Relaxed structures: WMoN

Shear strain was applied to WMoN between [100] and [001]. The strain is the decrease of the right angle between them, in hundredths of a radian. Indices refer to the conventional cell of the ordered crystal (Imma). On the tetragonal axes of the simpler crystal in which Mo and W aren't told apart, [001] is of the type <001> and [100] is of the type <100>. Only the atoms relaxed in the strained cells.

WMoN (Imma), +1.5% shear strain between [100] and [001], relaxed in PBEsol (Quantum ESPRESSO):
{"group": "C2/m", "cell": {"a": 9.098, "b": 4.211, "c": 4.176, "beta": 116.46}, "sites": [["Mo", "4i", 0.1277, 0, 0.878], ["N", "4i", 0.1117, 0.5, 0.8634], ["W", "4i", 0.1459, 0.5, 0.3973]]}

WMoN (Imma), +3% shear strain between [100] and [001], relaxed in PBEsol (Quantum ESPRESSO):
{"group": "C2/m", "cell": {"a": 9.042, "b": 4.211, "c": 4.176, "beta": 115.78}, "sites": [["Mo", "4i", 0.1276, 0, 0.8783], ["N", "4i", 0.1118, 0.5, 0.8652], ["W", "4i", 0.1458, 0.5, 0.3987]]}

WMoN (Imma), +4.5% shear strain between [100] and [001], relaxed in PBEsol (Quantum ESPRESSO):
{"group": "C2/m", "cell": {"a": 8.987, "b": 4.211, "c": 4.177, "beta": 115.09}, "sites": [["Mo", "4i", 0.1275, 0, 0.8783], ["N", "4i", 0.1119, 0.5, 0.8671], ["W", "4i", 0.1456, 0.5, 0.3999]]}
